Crystal record: CrNbVN3 (P-6)

This crystal was modelled from TaNbVN3 (P-6; itself made from TaN by substitution) by replacing Ta by Cr.

The geometry is from PBE (VASP, 520 eV cutoff) under symmetry constraints. Values from the machine-learned potential PET-OMat-S follow a separate relaxation.

Computing times, on virtual CPUs of a shared server
Method | k-points | One run
PBE (VASP) | 8×8×13 | 3 min on 1 CPU
PET-OMat-S | n/a | under 1 s on 1 CPU
One run is the wall time to compute the 6-atom cell from scratch, at fixed geometry with those k-points, plus any analysis of its bands, orbitals and charges, which differs between methods.

The density of states is a broadened average over interpolated bands, and can be 20% or more from the value at the Fermi level itself. Bulk CrNbVN3 was computed with parallel spins. At its relaxed geometry under PBE, the lower of two antiparallel starts ends within 15 meV per magnetic atom, so the true order is left open.

The crystal is hexagonal (P-6). Its primitive cell in fractional coordinates:
a, b, c = 4.994, 4.994, 2.806 Å; α, β, γ = 90°, 90°, 120°
N 0.3802 0.0119 0
N 0.6317 0.6198 0
N 0.9881 0.3683 0
V 0.6667 0.3333 0.5
Nb 0.3333 0.6667 0.5
Cr 0 0 0

Formation energy (eV/atom): PBE gives −0.884, PET-OMat-S gives −0.844
Spin moment per atom (μB): PBE gives 0.23
Volume per atom (Å³): PBE gives 10.10, PET-OMat-S gives 10.09
Bulk modulus (GPa): PET-OMat-S gives 273
Density of states at E_F (states/eV per atom): PBE gives 0.35

It has no band gap in PBE, and the states at the Fermi level are mainly Cr d and V d.

At 0 K, PET-OMat-S finds no imaginary vibration in a supercell of 48 atoms.